Crystal record: Na2MgZnSTe2 (Cm)

This crystal was built from K2Cd2STe2 (C2/m) by replacing 50% of the Cd by Zn in an ordered pattern, then replacing Cd by Mg, then replacing K by Na.

The geometry is from r2SCAN (our DFT code, 500 eV cutoff) under symmetry constraints. Single-point runs followed with the hybrid HSE06 (our DFT code). Values from PBEsol (our DFT code) follow a separate relaxation.

Computing times, on virtual CPUs of a shared AMD EPYC server
Method | k-points | One run
r2SCAN (our DFT code) | 6×6×6 | 2.2 min on 1 CPU
PBEsol (our DFT code) | 6×6×6 | 83 s on 1 CPU
rSCAN (VASP) | 6×6×6 | not given
TASK (VASP) | 6×6×6 | not given
HSE06 (our DFT code) | 4×4×4 | 72 s on 2 CPUs
DSH+SOC (our DFT code) | 4×4×4 | 4.2 min on 6 CPUs
One run is the wall time to compute the 7-atom cell from scratch, at fixed geometry with those k-points, plus any analysis of its bands, orbitals and charges, which differs between methods. One run of DSH+SOC (our DFT code) leaves out the run for its permittivity.

Spin-orbit coupling is left out of the properties listed below, though the crystal holds Te. The formation energy's elemental references include the S8 molecule.

Monoclinic, Cm (No. 8), with a = 14.050 Å, b = 4.269 Å, c = 7.450 Å, β = 121.8°
S 2a (0.9979, 0, 0.998)
Na 2a (0.5605, 0, 0.826), 2a (0.4224, 0, 0.146)
Zn 2a (0.8180, 0, 0.704)
Mg 2a (0.1842, 0, 0.298)
Te 2a (0.8215, 0, 0.342), 2a (0.1955, 0, 0.686)

Mg has 1 S at 2.39 and 3 Te at 2.78 to 2.81 Å; Zn has 1 S at 2.32 and 3 Te at 2.70 to 2.72 Å.

Property | r2SCAN | HSE06 | PBEsol
Band gap (eV) | 2.49 | 2.75 | 1.83
Formation energy (eV/atom) | −1.050 | n/a | −0.850
Volume per atom (Å³) | 27.14 | n/a | 26.48
Mean static permittivity | 12.2 | n/a | 14.0
Bulk modulus (GPa) | n/a | n/a | 24
Harmonic-mean electron mass (m_e) | 0.214 | n/a | 0.179

In r2SCAN the gap is indirect; the valence edge is mainly Te p. TASK in the program VASP disagrees on the harmonic-mean electron mass, giving 0.387 m_e. Local-orbital LDA in the program CP2K has no result, as its relaxation didn't settle in 14 steps.

At 0 K, r2SCAN finds no imaginary vibration at the zone centre.